Crystal record: LaCoGa2 (Cmcm)

This crystal was built from LaCoGe2 (Cmcm) by replacing Ge by Ga.

Structure relaxed by r2SCAN in the program VASP. Relaxed separately: PBEsol (VASP) and the machine-learned potential PET-OMat-S.

Computing times, on virtual CPUs of a shared Intel Xeon server
Method | k-points | One run
r2SCAN (VASP) | 9×9×9 | 4.6 min on 16 CPUs
PBEsol (VASP) | 9×9×9 | 2.2 min on 8 CPUs
MS-PBEl (VASP) | 9×9×9 | 11 min on 12 CPUs
PET-OMat-S | n/a | under 1 s on 1 CPU
One run is the wall time to compute the 8-atom cell from scratch, at fixed geometry with those k-points, plus any analysis of its bands, orbitals and charges, which differs between methods.

The properties listed below are for a state with no moment on Co. The density of states is a broadened average over interpolated bands, and can be 20% or more from the value at the Fermi level itself.

The crystal is orthorhombic (Cmcm). Its primitive cell in fractional coordinates:
a, b, c = 4.203, 4.284, 8.952 Å; α, β, γ = 76.16°, 90°, 90°
Co 0.75 0.6794 0.6412
Co 0.25 0.3206 0.3588
Ga 0.75 0.5418 0.9163
Ga 0.25 0.4582 0.0837
Ga 0.75 0.2493 0.5015
Ga 0.25 0.7507 0.4985
La 0.75 0.8895 0.221
La 0.25 0.1105 0.779

Property | r2SCAN | PBEsol | PET-OMat-S
Formation energy (eV/atom) | −0.477 | −0.507 | −0.487
Volume per atom (Å³) | 19.56 | 18.98 | 19.85
Bulk modulus (GPa) | n/a | n/a | 78
Density of states at E_F (states/eV per atom) | 0.91 | 0.96 | n/a

It has no band gap in r2SCAN.

At 0 K, PET-OMat-S finds no imaginary vibration in a supercell of 32 atoms.